Relaxed structures: YB4

Films of YB4 with (100) faces were cut to different thicknesses. Each has the bulk's composition, and bare surfaces. The in-plane lattice was held at the bulk's, and all atoms relaxed.

YB4 (P4/mbm), relaxed in LDA (VASP):
{"group": "P4/mbm", "cell": {"a": 7.016, "c": 3.962}, "sites": [["B", "4e", 0, 0, 0.2032], ["B", "4h", 0.0868, 0.5868, 0.5], ["B", "8j", 0.0385, 0.8237, 0.5], ["Y", "4g", 0.1833, 0.3167, 0]]}

The (100) surface of YB4 (P4/mbm), 3.5 Å film, relaxed in LDA (VASP):
10
Lattice="7.0163 0 0 0 3.9617 0 0 0 15.5716" pbc="T T F"
Y 2.08 0 6.645
B 0.373 1.981 6.602
B 5.819 1.981 7.33
B 4.169 1.981 7.406
B 0 0.802 7.786
B 0 3.16 7.786
B 1.197 1.981 8.242
B 2.847 1.981 8.165
Y 4.936 0 8.927
B 6.643 1.981 8.969

The (100) surface of YB4 (P4/mbm), 7.0 Å film, relaxed in LDA (VASP):
20
Lattice="7.0163 0 0 0 3.9617 0 0 0 19.0798" pbc="T T F"
B 0.392 1.981 6.541
Y 2.121 0 6.604
B 4.141 1.981 7.425
B 5.79 1.981 7.356
B 7.006 0.801 7.719
B 7.006 3.161 7.719
B 1.211 1.981 8.111
B 2.857 1.981 8.427
Y 4.827 0 9.04
B 6.749 1.981 8.971
Y 1.319 0 10.04
B 3.241 1.981 10.108
B 6.365 1.981 10.653
B 4.719 1.981 10.969
B 3.497 0.801 11.361
B 3.497 3.161 11.361
B 0.633 1.981 11.654
B 2.281 1.981 11.724
Y 5.629 0 12.476
B 3.9 1.981 12.539

The (100) surface of YB4 (P4/mbm), 10.5 Å film, relaxed in LDA (VASP):
30
Lattice="7.0163 0 0 0 3.9617 0 0 0 22.5879" pbc="T T F"
B 0.45 1.981 6.544
Y 2.144 0 6.592
B 4.2 1.981 7.428
B 5.839 1.981 7.385
B 0.036 0.806 7.727
B 0.036 3.156 7.727
B 1.255 1.981 8.121
B 2.908 1.981 8.406
B 6.786 1.981 9.003
Y 4.874 0 9.067
Y 1.278 0 10.027
B 3.246 1.981 10.074
B 6.402 1.981 10.674
B 4.744 1.981 11.023
B 3.508 0.802 11.294
B 3.508 3.159 11.294
B 2.272 1.981 11.565
B 0.615 1.981 11.914
B 3.77 1.981 12.514
Y 5.738 0 12.561
Y 2.142 0 13.521
B 0.231 1.981 13.585
B 4.108 1.981 14.182
B 5.762 1.981 14.467
B 6.98 0.806 14.861
B 6.98 3.156 14.861
B 1.177 1.981 15.203
B 2.816 1.981 15.16
Y 4.873 0 15.996
B 6.566 1.981 16.044

The (100) surface of YB4 (P4/mbm), 14.0 Å film, relaxed in LDA (VASP):
40
Lattice="7.0163 0 0 0 3.9617 0 0 0 26.096" pbc="T T F"
B 0.428 1.981 6.545
Y 2.121 0 6.602
B 4.181 1.981 7.438
B 5.817 1.981 7.384
B 0.015 0.806 7.727
B 0.015 3.156 7.727
B 1.232 1.981 8.125
B 2.885 1.981 8.415
B 6.758 1.981 9.001
Y 4.846 0 9.069
Y 1.261 0 10.033
B 3.221 1.981 10.079
B 6.373 1.981 10.667
B 4.724 1.981 11.038
B 3.489 0.804 11.297
B 3.489 3.158 11.297
B 2.25 1.981 11.573
B 0.584 1.981 11.891
B 3.753 1.981 12.539
Y 5.704 0 12.583
Y 2.196 0 13.514
B 0.245 1.981 13.557
B 4.092 1.981 14.205
B 5.758 1.981 14.523
B 6.997 0.804 14.799
B 6.997 3.158 14.799
B 1.216 1.981 15.058
B 2.865 1.981 15.429
B 6.729 1.981 16.017
Y 4.769 0 16.063
Y 1.338 0 17.027
B 3.25 1.981 17.095
B 6.393 1.981 17.681
B 4.74 1.981 17.972
B 3.523 0.806 18.369
B 3.523 3.156 18.369
B 0.673 1.981 18.658
B 2.309 1.981 18.712
Y 5.629 0 19.494
B 3.936 1.981 19.551
